V3O7F (Cmmm)

The starting structure is that of Ta3O7F (Cmmm), with Ta replaced by V.

Method
VASP relaxed the atoms and the lattice in PBE+U, with PBE PAW potentials (O, F, V_pv), a 520 eV cutoff, Gaussian smearing of 0.05 eV, U = 3.25 eV on V d and 4×4×6 k-points along the computed cell's own vectors. r2SCAN was run once at that geometry, with no U, from the same starting spins. The spins are collinear and spin–orbit coupling is left out, so no moment has an orbital part. An atom's moment is the part within a sphere round it, so the atoms' moments needn't add up to the cell's.

Computing times, on virtual CPUs of a shared Intel Xeon server
Method | k-points | Work | Runs | Total CPU time
PBE+U (VASP) | 4×4×6 | 1 cell of 11 atoms, relaxed | 6 | 3.3 h
r2SCAN (VASP) | 4×4×6 | 1 cell of 11 atoms, fixed geometry | 1 | 54 min
A total includes any relaxation, mostly from another method's geometry, and further runs for band edges, spin states, other properties or references, whose cells and meshes can differ.

A machine-learned potential finds that the relaxed structure, once disturbed, distorts and gains about 67 meV per atom or more. The PBE+U formation energy is against the pure elements, each relaxed by the same method but with no U on V. It includes the fitted corrections of Wang et al. (2021) that the Materials Project uses: −0.687 eV for each O, −0.462 eV for each F and −1.700 eV for each V. In a test on known compounds, such values lay typically 0.05 eV per atom from measured enthalpies, and over 0.18 in one case of ten. It doesn't show whether the crystal is stable against other compounds.

Structure
The crystal is orthorhombic (Cmmm). Its 11-atom cell in extended XYZ format, in Å:
11
Lattice="3.1297 -5.1009 0 3.1297 5.1009 0 0 0 3.6481" pbc="T T T"
O 1.189 -1.49 0
O 1.189 1.49 0
O 0 0 1.824
O 3.13 -1.94 1.824
O 3.13 1.94 1.824
O 5.07 1.49 0
O 5.07 -1.49 0
F 3.13 0 0
V 0 0 0
V 3.13 -2.028 0
V 3.13 2.028 0

Spin moments in μB, in the same order of atoms:
PBE+U: 0.00 0.00 0.00 0.00 0.00 0.00 0.00 0.00 0.00 0.00 0.00
r2SCAN: 0.00 0.00 0.00 0.00 0.00 0.00 0.00 0.00 0.00 0.00 0.00

Results
Net spin moment of the 11-atom cell: PBE+U gives 0.00 μB, r2SCAN gives 0.00 μB
Formation energy: PBE+U gives −2.194 eV/atom
Volume: PBE+U gives 10.59 Å³ per atom

In PBE+U the state given has no atom with a moment of 0.1 μB or more, and a gap at the computed k-points. Its spins started with sizes of 3 μB on V. The crystal was first relaxed from a start with parallel spins, and two other patterns of signs were then tried at that geometry. Both ended with much the same moments as the first. An order that wasn't tried may lie lower. The relaxation kept the symmetry of the atoms and their starting spins. Any distortions of under 0.02 Å were then averaged out.